Crystal record: Mg8Ni3Rh (C2/m)

Mg8Ni3Rh was built from Mg2Rh (I4/mmm) by replacing 75% of the Rh by Ni in an ordered pattern.

Method
We optimised the atoms and lattice with plane-wave r2SCAN, keeping the symmetry. For comparison we relaxed it with PBEsol and the machine-learned potential SevenNet-l3i5.

Computing times, on virtual CPUs of a shared AMD EPYC server
Method | k-points | One run
r2SCAN | 7×6×6 | 1.8 min on 1 CPU
PBEsol | 7×6×6 | 66 s on 1 CPU
r2SCAN+rVV10 | 7×6×6 | 67 s on 1 CPU
SevenNet-l3i5 | n/a | under 1 s on 1 CPU
One run is the wall time to compute the 12-atom cell from scratch, at fixed geometry with those k-points, plus any analysis of its bands, orbitals and charges, which differs between methods.

The properties listed below are for a state with no moment on Ni. The density of states is a broadened average over interpolated bands, and can be 20% or more from the value at the Fermi level itself.

Structure
The crystal is monoclinic (C2/m). Its primitive cell in POSCAR format:
Mg8Ni3Rh
1.0
-1.5416 -1.5416 -5.2499
-0.0019 6.1555 0.0037
6.1555 -0.0019 0.0037
Mg Ni Rh
8 3 1
Direct
0.282 0.319 0.8222
0.2847 0.3198 0.3198
0.2817 0.8222 0.8222
0.282 0.8222 0.319
0.7183 0.1778 0.1778
0.718 0.1778 0.681
0.718 0.681 0.1778
0.7153 0.6802 0.6802
0 0 0
0 0 0.5
0 0.5 0
0 0.5 0.5

Properties
Property | Method and value
Formation energy (eV/atom) | r2SCAN gives −0.163, PBEsol gives −0.155, SevenNet-l3i5 gives −0.199
Volume per atom (Å³) | r2SCAN gives 16.57, PBEsol gives 16.56, SevenNet-l3i5 gives 16.98
Bulk modulus (GPa) | PBEsol gives 60, SevenNet-l3i5 gives 54
Density of states within 0.4 eV of E_F (states/eV per atom) | r2SCAN gives 0.42, PBEsol gives 0.45

It has no band gap in r2SCAN.

Stability
At 0 K, r2SCAN finds no imaginary vibration at the zone centre.